Relaxed structures: GaAl2B2As5

In GaAl2B2As5, every As atom was replaced by P or Sb. Each began in the structure of GaAl2B2As5, and the atoms and the lattice relaxed within its symmetry.

GaAl2B2As5 (R3m), relaxed in optB88-vdW (VASP):
{"group": "R3m", "cell": {"a": 3.803, "c": 47.109}, "sites": [["Al", "3a", 0, 0, 0.4001], ["Al", "3a", 0, 0, 0.9944], ["As", "3a", 0, 0, 0.1589], ["As", "3a", 0, 0, 0.3479], ["As", "3a", 0, 0, 0.5503], ["As", "3a", 0, 0, 0.7535], ["As", "3a", 0, 0, 0.9416], ["B", "3a", 0, 0, 0.2032], ["B", "3a", 0, 0, 0.5945], ["Ga", "3a", 0, 0, 0.8055]]}

GaAl2B2As5 (R3m), relaxed in HSE06 (VASP):
{"group": "R3m", "cell": {"a": 3.756, "c": 46.747}, "sites": [["Al", "3a", 0, 0, 0.4001], ["Al", "3a", 0, 0, 0.9941], ["As", "3a", 0, 0, 0.1591], ["As", "3a", 0, 0, 0.348], ["As", "3a", 0, 0, 0.5503], ["As", "3a", 0, 0, 0.7537], ["As", "3a", 0, 0, 0.9414], ["B", "3a", 0, 0, 0.2033], ["B", "3a", 0, 0, 0.5944], ["Ga", "3a", 0, 0, 0.8056]]}

GaAl2B2P5 (R3m), relaxed in optB88-vdW (VASP):
{"group": "R3m", "cell": {"a": 3.626, "c": 45.08}, "sites": [["Al", "3a", 0, 0, 0.4001], ["Al", "3a", 0, 0, 0.9937], ["B", "3a", 0, 0, 0.2034], ["B", "3a", 0, 0, 0.594], ["Ga", "3a", 0, 0, 0.806], ["P", "3a", 0, 0, 0.1597], ["P", "3a", 0, 0, 0.3478], ["P", "3a", 0, 0, 0.5505], ["P", "3a", 0, 0, 0.754], ["P", "3a", 0, 0, 0.9409]]}

GaAl2B2P5 (R3m), relaxed in HSE06 (VASP):
{"group": "R3m", "cell": {"a": 3.593, "c": 44.907}, "sites": [["Al", "3a", 0, 0, 0.4], ["Al", "3a", 0, 0, 0.9935], ["B", "3a", 0, 0, 0.2035], ["B", "3a", 0, 0, 0.594], ["Ga", "3a", 0, 0, 0.8061], ["P", "3a", 0, 0, 0.1599], ["P", "3a", 0, 0, 0.3478], ["P", "3a", 0, 0, 0.5504], ["P", "3a", 0, 0, 0.7542], ["P", "3a", 0, 0, 0.9407]]}

GaAl2B2Sb5 (R3m), relaxed in optB88-vdW (VASP):
{"group": "R3m", "cell": {"a": 4.136, "c": 51.266}, "sites": [["Al", "3a", 0, 0, 0.0058], ["Al", "3a", 0, 0, 0.6], ["B", "3a", 0, 0, 0.4051], ["B", "3a", 0, 0, 0.7964], ["Ga", "3a", 0, 0, 0.1946], ["Sb", "3a", 0, 0, 0.0584], ["Sb", "3a", 0, 0, 0.2463], ["Sb", "3a", 0, 0, 0.4498], ["Sb", "3a", 0, 0, 0.6521], ["Sb", "3a", 0, 0, 0.8414]]}

GaAl2B2Sb5 (R3m), relaxed in HSE06 (VASP):
{"group": "R3m", "cell": {"a": 4.081, "c": 50.925}, "sites": [["Al", "3a", 0, 0, 0.0057], ["Al", "3a", 0, 0, 0.5997], ["B", "3a", 0, 0, 0.4054], ["B", "3a", 0, 0, 0.7968], ["Ga", "3a", 0, 0, 0.1946], ["Sb", "3a", 0, 0, 0.0583], ["Sb", "3a", 0, 0, 0.2461], ["Sb", "3a", 0, 0, 0.4499], ["Sb", "3a", 0, 0, 0.6519], ["Sb", "3a", 0, 0, 0.8416]]}

GaAl2B2P5 (R3m), held on the lattice of GaAl2B2As5, relaxed in optB88-vdW (VASP):
{"group": "R3m", "cell": {"a": 3.803, "c": 47.109}, "sites": [["Al", "3a", 0, 0, 0.4006], ["Al", "3a", 0, 0, 0.9944], ["B", "3a", 0, 0, 0.2027], ["B", "3a", 0, 0, 0.5932], ["Ga", "3a", 0, 0, 0.8066], ["P", "3a", 0, 0, 0.1597], ["P", "3a", 0, 0, 0.3476], ["P", "3a", 0, 0, 0.5505], ["P", "3a", 0, 0, 0.7536], ["P", "3a", 0, 0, 0.941]]}

GaAl2B2P5 (R3m), held on the lattice of GaAl2B2As5, relaxed in HSE06 (VASP):
{"group": "R3m", "cell": {"a": 3.756, "c": 46.743}, "sites": [["Al", "3a", 0, 0, 0.4006], ["Al", "3a", 0, 0, 0.9942], ["B", "3a", 0, 0, 0.2029], ["B", "3a", 0, 0, 0.5933], ["Ga", "3a", 0, 0, 0.8066], ["P", "3a", 0, 0, 0.1597], ["P", "3a", 0, 0, 0.3476], ["P", "3a", 0, 0, 0.5504], ["P", "3a", 0, 0, 0.7539], ["P", "3a", 0, 0, 0.9408]]}
